Relaxed structures: BaSrHf2O6

Biaxial strain was applied to BaSrHf2O6 in the (001) plane. Positive strain is tensile. The atoms and the rest of the lattice relaxed, so that the only stress is the imposed one.

BaSrHf2O6 (P4/mmm), -1.5% biaxial strain in the (001) plane, relaxed in PBEsol (VASP):
{"group": "P4/mmm", "cell": {"a": 4.059, "c": 8.299}, "sites": [["Ba", "1d", 0.5, 0.5, 0.5], ["Hf", "2g", 0, 0, 0.247], ["O", "1a", 0, 0, 0], ["O", "1b", 0, 0, 0.5], ["O", "4i", 0, 0.5, 0.2439], ["Sr", "1c", 0.5, 0.5, 0]]}

BaSrHf2O6 (P4/mmm), -0.75% biaxial strain in the (001) plane, relaxed in PBEsol (VASP):
{"group": "P4/mmm", "cell": {"a": 4.09, "c": 8.269}, "sites": [["Ba", "1d", 0.5, 0.5, 0.5], ["Hf", "2g", 0, 0, 0.2471], ["O", "1a", 0, 0, 0], ["O", "1b", 0, 0, 0.5], ["O", "4i", 0, 0.5, 0.2441], ["Sr", "1c", 0.5, 0.5, 0]]}

BaSrHf2O6 (P4/mmm), +0.75% biaxial strain in the (001) plane, relaxed in PBEsol (VASP):
{"group": "P4/mmm", "cell": {"a": 4.152, "c": 8.214}, "sites": [["Ba", "1d", 0.5, 0.5, 0.5], ["Hf", "2g", 0, 0, 0.2473], ["O", "1a", 0, 0, 0], ["O", "1b", 0, 0, 0.5], ["O", "4i", 0, 0.5, 0.2444], ["Sr", "1c", 0.5, 0.5, 0]]}

BaSrHf2O6 (P4/mmm), +1.5% biaxial strain in the (001) plane, relaxed in PBEsol (VASP):
{"group": "P4/mmm", "cell": {"a": 4.183, "c": 8.189}, "sites": [["Ba", "1d", 0.5, 0.5, 0.5], ["Hf", "2g", 0, 0, 0.2473], ["O", "1a", 0, 0, 0], ["O", "1b", 0, 0, 0.5], ["O", "4i", 0, 0.5, 0.2446], ["Sr", "1c", 0.5, 0.5, 0]]}

BaSrHf2O6 (P4/mmm), +1.5% biaxial strain in the (001) plane, other dimensions held, relaxed in PBEsol (VASP):
{"group": "P4/mmm", "cell": {"a": 4.183, "c": 8.241}, "sites": [["Ba", "1d", 0.5, 0.5, 0.5], ["Hf", "2g", 0, 0, 0.2472], ["O", "1a", 0, 0, 0], ["O", "1b", 0, 0, 0.5], ["O", "4i", 0, 0.5, 0.2446], ["Sr", "1c", 0.5, 0.5, 0]]}
